Relaxed structures: LiMo6Se8

Biaxial strain was applied to LiMo6Se8 in the (0001) plane. Positive strain is tensile. Indices refer to the conventional cell of the ordered crystal (R-3). The atoms and the rest of the lattice relaxed, so that the only stress is the imposed one.

LiMo6Se8 (R-3), -1.5% biaxial strain in the (0001) plane, relaxed in PBEsol (VASP):
{"group": "R-3", "cell": {"a": 9.365, "c": 11.427}, "sites": [["Li", "3a", 0, 0, 0], ["Mo", "18f", 0.0196, 0.8463, 0.3989], ["Se", "6c", 0, 0, 0.2243], ["Se", "18f", 0.002, 0.3745, 0.752]]}

LiMo6Se8 (R-3), -3% biaxial strain in the (0001) plane, relaxed in PBEsol (VASP):
{"group": "R-3", "cell": {"a": 9.223, "c": 11.573}, "sites": [["Li", "3a", 0, 0, 0], ["Mo", "18f", 0.02, 0.1754, 0.3997], ["Se", "6c", 0, 0, 0.2274], ["Se", "18f", 0.007, 0.6309, 0.7533]]}

LiMo6Se8 (R-3), -4.5% biaxial strain in the (0001) plane, relaxed in PBEsol (VASP) (doubtful):
{"group": "R-3", "cell": {"a": 9.08, "c": 11.756}, "sites": [["Li", "3a", 0, 0, 0], ["Mo", "18f", 0.0206, 0.1776, 0.4012], ["Se", "6c", 0, 0, 0.2317], ["Se", "18f", 0.0124, 0.6347, 0.7545]]}

LiMo6Se8 (R-3), -4.5% biaxial strain in the (0001) plane, other dimensions held, relaxed in PBEsol (VASP):
{"group": "R-3", "cell": {"a": 9.08, "c": 11.309}, "sites": [["Li", "3a", 0, 0, 0], ["Mo", "18f", 0.0219, 0.1781, 0.3975], ["Se", "6c", 0, 0, 0.2222], ["Se", "18f", 0.0124, 0.6316, 0.7541]]}
